Tetragonal Nb3Mo2 from first principles

Nb3Mo2 was modelled from Ti3Mo2 (I4/mmm) by replacing Ti by Nb.

How was it computed?
We optimised the atoms and lattice with plane-wave r2SCAN, keeping the symmetry. For comparison we relaxed it with the hybrid HSE06.

Computing times, on virtual CPUs of a shared AMD EPYC server
Method | k-points | One run
r2SCAN | 11×11×11 | 50 s on 1 CPU
r2SCAN+D3(BJ) | 11×11×11 | 25 s on 1 CPU
HSE12+SOC | 9×9×9 | 2.5 min on 16 CPUs
HSE06 | 9×9×9 | 23 s on 8 CPUs
PBEsol+DMFT (w2dynamics) | 12×12×12 | not given
One run is the wall time to compute the 5-atom cell from scratch, at fixed geometry with those k-points, plus any analysis of its bands, orbitals and charges, which differs between methods. DMFT's k-points and times are for primitive cells, which can have fewer atoms, and one run covers its bands and all the iterations of its loop.

The plasma energy is the unscreened one, from the bands' slopes on the Fermi surface, which was sampled on a fine grid of its own, and not on the k-mesh. It is not the plasmon's energy, which is shifted by transitions between bands. Among metals that have been measured, Drude fits to optical data mostly come within 10% of such values for simple and noble metals. They are up to about 40% lower for transition metals and their compounds, and lower still for strongly correlated ones. The mean over directions is a root mean square. The resistivity is only the part that phonons cause in a perfect, ordered crystal, by the Boltzmann equation with harmonic phonons and no thermal expansion. In tests, half of 74 compounds measured 1.1 to 2 times r2SCAN's value, or 1.2 to 2.1 times PBEsol's, in part from their defects. A quarter measured more, carbides often several times as much, and a few about a third less than was computed. The mean over directions is the inverse of the mean conductivity, and is near a polycrystal's value. HSE06 tends to make a metal's bands too wide and its moments too large, so a GGA is often nearer to measurement.

Where are the atoms?
Tetragonal, I4/mmm (No. 139), with a = 3.232 Å, c = 16.202 Å
Nb 2a (0, 0, 0), 4e (0, 0, 0.1960)
Mo 4e (0, 0, 0.4001)

What is known of its stability?
At 0 K, r2SCAN finds no imaginary vibration in a supercell of 320 atoms.

What does the calculation predict?
Formation energy (eV/atom): r2SCAN gives −0.119, HSE06 gives −0.128
Volume per atom (Å³): r2SCAN gives 16.93, HSE06 gives 16.68
Resistivity from phonons at 300 K (mean over directions), in μΩ cm: r2SCAN gives 6.6
Drude plasma energy (mean over directions), in eV: r2SCAN gives 7.44

It has no band gap in r2SCAN, and the states at the Fermi level are mainly Nb d and Mo d. It has none in HSE12+SOC or HSE06 either. Dynamical mean-field theory (PBEsol+DMFT in w2dynamics; U = 3.2 eV and J = 0.53 eV on Mo d; U = 3 eV and J = 0.48 eV on Nb d) describes the paramagnet at 600 K. Such results depend on U and J. The paramagnet is a Fermi liquid. It has a mass enhancement of 1.1 and no large unscreened d moment.